Relaxed structures: Fe2InO4

In Fe2InO4, the spins of the Fe atoms were started parallel, alternating in sign from one plane of Fe to the next, or absent. Indices refer to the conventional cell of the ordered crystal (R-3m). The atoms, the lattice and the sizes of the moments relaxed in each state.

Fe2InO4 (R-3m), spins ferromagnetic, unstable to distortion according to a learned potential, relaxed in PBEsol (VASP):
{"group": "R-3m", "cell": {"a": 3.367, "c": 25.292}, "sites": [["Fe", "6c", 0, 0, 0.2135], ["In", "3a", 0, 0, 0], ["O", "6c", 0, 0, 0.127], ["O", "6c", 0, 0, 0.292]]}

Fe2InO4 (R-3m), spins ferromagnetic, unstable to distortion according to a learned potential, relaxed in rSCAN (VASP):
{"group": "R-3m", "cell": {"a": 3.369, "c": 25.297}, "sites": [["Fe", "6c", 0, 0, 0.2137], ["In", "3a", 0, 0, 0], ["O", "6c", 0, 0, 0.1274], ["O", "6c", 0, 0, 0.2922]]}

Fe2InO4 (started in R-3m), spins alternating (10-10) planes, relaxed in PBEsol (VASP):
{"group": "C2/m", "cell": {"a": 5.679, "b": 3.355, "c": 8.802, "beta": 103.95}, "sites": [["Fe", "4i", 0.1923, 0, 0.6422], ["In", "2a", 0, 0, 0], ["O", "4i", 0.1509, 0, 0.3865], ["O", "4i", 0.2129, 0.5, 0.1259]]}

Fe2InO4 (R-3m), no spin, relaxed in PBEsol (VASP):
{"group": "R-3m", "cell": {"a": 3.215, "c": 25.059}, "sites": [["Fe", "6c", 0, 0, 0.2126], ["In", "3a", 0, 0, 0], ["O", "6c", 0, 0, 0.1345], ["O", "6c", 0, 0, 0.2884]]}

Fe2InO4 (R-3m), no spin, relaxed in rSCAN (VASP):
{"group": "R-3m", "cell": {"a": 3.228, "c": 25.015}, "sites": [["Fe", "6c", 0, 0, 0.2126], ["In", "3a", 0, 0, 0], ["O", "6c", 0, 0, 0.1335], ["O", "6c", 0, 0, 0.289]]}
